Computed properties of PdPt3Se4S4 (P-1)

PdPt3Se4S4 was built from PdSeS (P21/c; itself made from PdSe2 by substitution) by replacing 75% of the Pd by Pt in an ordered pattern.

Method
Structure relaxed by PBEsol in the program VASP.

Computing times, on virtual CPUs of a shared server
Method | k-points | One run
PBEsol (VASP) | 4×4×4 | 5.3 min on 1 CPU
One run is the wall time to compute the 12-atom cell from scratch, at fixed geometry with those k-points, plus any analysis of its bands, orbitals and charges, which differs between methods.

Spin-orbit coupling is left out of the properties listed below, though the crystal holds Pt. The formation energy's elemental references include the S8 molecule. In PBEsol, the conduction edge lies off the points of symmetry and was only roughly located, which at times puts the electron mass 10% or more off.

Structure
data_PdPt3Se4S4
_symmetry_space_group_name_H-M 'P-1'
_symmetry_Int_Tables_number 2
_cell_length_a 5.544
_cell_length_b 5.637
_cell_length_c 8.196
_cell_angle_alpha 86.75
_cell_angle_beta 89.78
_cell_angle_gamma 89.15
loop_
_atom_site_label
_atom_site_fract_x
_atom_site_fract_y
_atom_site_fract_z
S1 0.8913 0.3778 0.0712
S2 0.3887 0.3885 0.4288
Se1 0.3931 0.122 0.9001
Se2 0.1077 0.8941 0.3988
Pt1 0.5 0 0.5
Pt2 0 0.5 0.5
Pd1 0.5 0.5 0
Pt3 0 0 0

Pd has 2 S at 2.33 and 2 Se at 2.41 Å; Pt has 2 S at 2.31 to 2.32 and 2 Se at 2.41 to 2.43 Å.

Properties
Band gap (eV): PBEsol gives 0.60
Formation energy (eV/atom): PBEsol gives −0.291
Volume per atom (Å³): PBEsol gives 21.31
Harmonic-mean electron mass (m_e): PBEsol gives 0.593
Harmonic-mean hole mass (m_e): PBEsol gives 0.69

In PBEsol the gap is indirect; the conduction edge is mainly Pd d and Pt d. The machine-learned potential MACE-MPA-0 has no result, as it relaxes the crystal to another structure.